Monoclinic Ba4Zn2AsPBi2 from first principles

This crystal was built from Ba2ZnAsBi (Ima2; itself made from Ba2ZnBi2 by substitution) by replacing 50% of the As by P in an ordered pattern.

Quantum ESPRESSO relaxed the cell in PBE, with SPMS 1.0 norm-conserving PBE pseudopotentials, cutoffs of 60 Ry for the orbitals and 240 Ry for the density, and Gaussian smearing of 0.02 eV. That geometry also served for the hybrid PBE0@PBE (GPAW).

Computing times, on virtual CPUs of a shared server
Method | k-points | One run
PBE (Quantum ESPRESSO) | 5×5×5 | 6.8 min on 8 CPUs
PBE0@PBE (GPAW) | 3×3×3 | not given
One run is the wall time to compute the 10-atom cell from scratch, at fixed geometry with those k-points, plus any analysis of its bands, orbitals and charges, which differs between methods.

The PBE0@PBE k-mesh misses a band edge, which was reached by a step of 0.26 eV along the PBE bands. Spin-orbit coupling is left out of the properties listed below, though the crystal holds Bi. The formation energy's elemental references include orthorhombic P.

The crystal is monoclinic (Cm). Its primitive cell in JSON:
{"lattice_angstrom": [[3.4442, 3.6036, -6.9982], [-3.4442, -3.5279, -6.9597], [-3.4442, 3.5279, 6.9597]], "species": ["Zn", "Zn", "P", "As", "Ba", "Ba", "Ba", "Ba", "Bi", "Bi"], "fractional": [[0.739, 0.2426, 0.5111], [0.739, 0.7279, 0.9965], [0.8396, 0.3947, 0.945], [0.4481, 0.8911, 0.057], [0.9269, 0.8668, 0.5601], [0.6071, 0.1428, 0.9643], [0.1765, 0.6402, 0.0363], [0.3009, 0.3681, 0.4328], [0.6462, 0.6134, 0.5329], [0.0766, 0.1125, 0.4641]]}

At 0 K, the machine-learned potential PET-OMat-S finds no imaginary vibration in a supercell of 80 atoms.

Property | PBE | PBE0@PBE
Band gap (eV) | 0.40 | 1.48
Formation energy (eV/atom) | −0.831 | n/a
Volume per atom (Å³) | 34.28 | n/a

In PBE the gap is direct; the valence edge is mainly Bi p.